Relaxed structures: NaCd2GaS4

In NaCd2GaS4, a fraction x of the S atoms was replaced by Se. Every composition used one cell of 8 atoms with 4 of these sites, and the atoms and the lattice relaxed.

NaCd2GaS4 (I-42m), relaxed in PBEsol (our DFT code):
{"group": "I-42m", "cell": {"a": 6.038, "c": 10.435}, "sites": [["Cd", "4d", 0, 0.5, 0.25], ["Ga", "2b", 0, 0, 0.5], ["Na", "2a", 0, 0, 0], ["S", "8i", 0.2209, 0.2209, 0.6218]]}

NaCd2GaS4 (I-42m), relaxed in r2SCAN+D3(BJ) (our DFT code):
{"group": "I-42m", "cell": {"a": 6.076, "c": 10.299}, "sites": [["Cd", "4d", 0, 0.5, 0.25], ["Ga", "2b", 0, 0, 0.5], ["Na", "2a", 0, 0, 0], ["S", "8i", 0.2209, 0.2209, 0.6205]]}

NaCd2GaSeS3 (Cm), relaxed in PBEsol (our DFT code):
{"group": "Cm", "cell": {"a": 8.583, "b": 8.675, "c": 6.749, "beta": 128.47}, "sites": [["Cd", "4b", 0.0025, 0.2553, 0.5077], ["Ga", "2a", 0.4928, 0, 0.9983], ["Na", "2a", 0.0029, 0, 0.9768], ["S", "2a", 0.4019, 0, 0.251], ["S", "4b", 0.375, 0.2185, 0.759], ["Se", "2a", 0.3473, 0.5, 0.2405]]}

NaCd2GaSe2S2 (Fmm2), relaxed in PBEsol (our DFT code):
{"group": "Fmm2", "cell": {"a": 8.623, "b": 8.815, "c": 10.702}, "sites": [["Cd", "8b", 0.25, 0.25, 0.2576], ["Ga", "4a", 0, 0, 0.4982], ["Na", "4a", 0, 0, 0.9774], ["S", "8c", 0, 0.2161, 0.3806], ["Se", "8d", 0.2299, 0, 0.624]]}

NaCd2GaSe2S2 (Fmm2), relaxed in r2SCAN+D3(BJ) (our DFT code):
{"group": "Fmm2", "cell": {"a": 8.669, "b": 8.864, "c": 10.57}, "sites": [["Cd", "8b", 0.25, 0.25, 0.2575], ["Ga", "4a", 0, 0, 0.4981], ["Na", "4a", 0, 0, 0.9769], ["S", "8c", 0, 0.2163, 0.3821], ["Se", "8d", 0.2298, 0, 0.6228]]}

NaCd2GaSe2S2 (Fmm2), relaxed in rev-vdW-DF2 (CP2K):
{"group": "Fmm2", "cell": {"a": 8.77, "b": 8.956, "c": 10.809}, "sites": [["Cd", "8b", 0.25, 0.25, 0.2573], ["Ga", "4a", 0, 0, 0.4985], ["Na", "4a", 0, 0, 0.9769], ["S", "8c", 0, 0.2172, 0.383], ["Se", "8d", 0.2318, 0, 0.622]]}

NaCd2GaSe3S (Cm), relaxed in PBEsol (our DFT code):
{"group": "Cm", "cell": {"a": 8.87, "b": 8.761, "c": 6.943, "beta": 128.58}, "sites": [["Cd", "4b", 0.495, 0.2455, 0.4927], ["Ga", "2a", 0.4943, 0, 0.0018], ["Na", "2a", 0.0257, 0, 0.0225], ["S", "2a", 0.4062, 0, 0.2481], ["Se", "2a", 0.3389, 0.5, 0.2342], ["Se", "4b", 0.3724, 0.227, 0.754]]}

NaCd2GaSe4 (I-42m), relaxed in PBEsol (our DFT code):
{"group": "I-42m", "cell": {"a": 6.303, "c": 11.003}, "sites": [["Cd", "4d", 0, 0.5, 0.25], ["Ga", "2b", 0, 0, 0.5], ["Na", "2a", 0, 0, 0], ["Se", "8i", 0.2237, 0.2237, 0.6221]]}

NaCd2GaSe4 (I-42m), relaxed in r2SCAN+D3(BJ) (our DFT code):
{"group": "I-42m", "cell": {"a": 6.329, "c": 10.893}, "sites": [["Cd", "4d", 0, 0.5, 0.25], ["Ga", "2b", 0, 0, 0.5], ["Na", "2a", 0, 0, 0], ["Se", "8i", 0.2238, 0.2238, 0.6208]]}

NaCd2GaSe4 (I-42m), relaxed in rev-vdW-DF2 (CP2K):
{"group": "I-42m", "cell": {"a": 6.387, "c": 11.219}, "sites": [["Cd", "4d", 0, 0.5, 0.25], ["Ga", "2b", 0, 0, 0.5], ["Na", "2a", 0, 0, 0], ["Se", "8i", 0.2256, 0.2256, 0.6201]]}
